Relaxed structures: KBiS2

Films of KBiS2 with (11-20) faces were cut to different thicknesses. Each has the bulk's composition, and bare surfaces. The in-plane lattice was held at the bulk's, and all atoms relaxed.

The (11-20) surface of KBiS2 (R-3m), 6.1 Å film, relaxed in PBEsol (GPAW):
12
Lattice="7.6996 -0.0025 0 -2.1667 6.7381 0 0 0 17.0902" pbc="T T F"
K 3.85 -0.001 6.304
S 1.029 1.681 6.578
S 4.504 5.054 6.578
Bi -1.083 3.369 6.67
Bi 0 0 8.545
S 5.473 1.805 8.545
K 2.766 3.368 8.545
S 0.06 4.931 8.545
Bi -1.083 3.369 10.42
S 1.029 1.681 10.512
S 4.504 5.054 10.512
K 3.85 -0.001 10.786

The (11-20) surface of KBiS2 (R-3m), 8.2 Å film, relaxed in PBEsol (GPAW):
16
Lattice="7.6996 -0.0025 0 -2.1667 6.7381 0 0 0 19.1352" pbc="T T F"
K 3.85 -0.001 6.216
S 1.121 1.626 6.587
S 4.412 5.11 6.587
Bi -1.083 3.369 6.693
Bi 0 0 8.249
S 5.452 1.755 8.299
S 0.081 4.981 8.299
K 2.766 3.368 8.555
K 3.85 -0.001 10.58
S 1.165 1.612 10.836
S 4.368 5.124 10.836
Bi -1.083 3.369 10.886
Bi 0 0 12.442
S 5.495 1.741 12.548
S 0.038 4.995 12.548
K 2.766 3.368 12.919

The (11-20) surface of KBiS2 (R-3m), 10.2 Å film, relaxed in PBEsol (GPAW):
20
Lattice="7.6996 -0.0025 0 -2.1667 6.7381 0 0 0 21.1803" pbc="T T F"
K 3.85 -0.001 6.286
S 1.066 1.644 6.564
S 4.467 5.092 6.564
Bi -1.083 3.369 6.733
Bi 0 0 8.396
S 5.469 1.789 8.478
K 2.766 3.368 8.497
S 0.064 4.946 8.478
K 3.85 -0.001 10.59
S 1.111 1.658 10.59
Bi -1.083 3.369 10.59
S 4.422 5.078 10.59
S 5.469 1.789 12.703
K 2.766 3.368 12.683
S 0.064 4.946 12.703
Bi 0 0 12.785
Bi -1.083 3.369 14.447
S 1.066 1.644 14.617
S 4.467 5.092 14.617
K 3.85 -0.001 14.894

The (11-20) surface of KBiS2 (R-3m), 12.3 Å film, relaxed in PBEsol (GPAW):
24
Lattice="7.6996 -0.0025 0 -2.1667 6.7381 0 0 0 23.2254" pbc="T T F"
K 3.85 -0.001 6.205
S 1.111 1.632 6.541
S 4.422 5.104 6.541
Bi -1.083 3.369 6.674
Bi 0 0 8.244
S 5.461 1.771 8.321
S 0.072 4.965 8.321
K 2.766 3.368 8.505
K 3.85 -0.001 10.48
S 1.142 1.619 10.707
S 4.391 5.117 10.707
Bi -1.083 3.369 10.76
Bi 0 0 12.466
S 5.475 1.747 12.519
S 0.058 4.988 12.519
K 2.766 3.368 12.745
K 3.85 -0.001 14.72
S 1.156 1.596 14.905
S 4.377 5.14 14.905
Bi -1.083 3.369 14.981
Bi 0 0 16.551
S 5.505 1.735 16.684
S 0.028 5.001 16.684
K 2.766 3.368 17.02
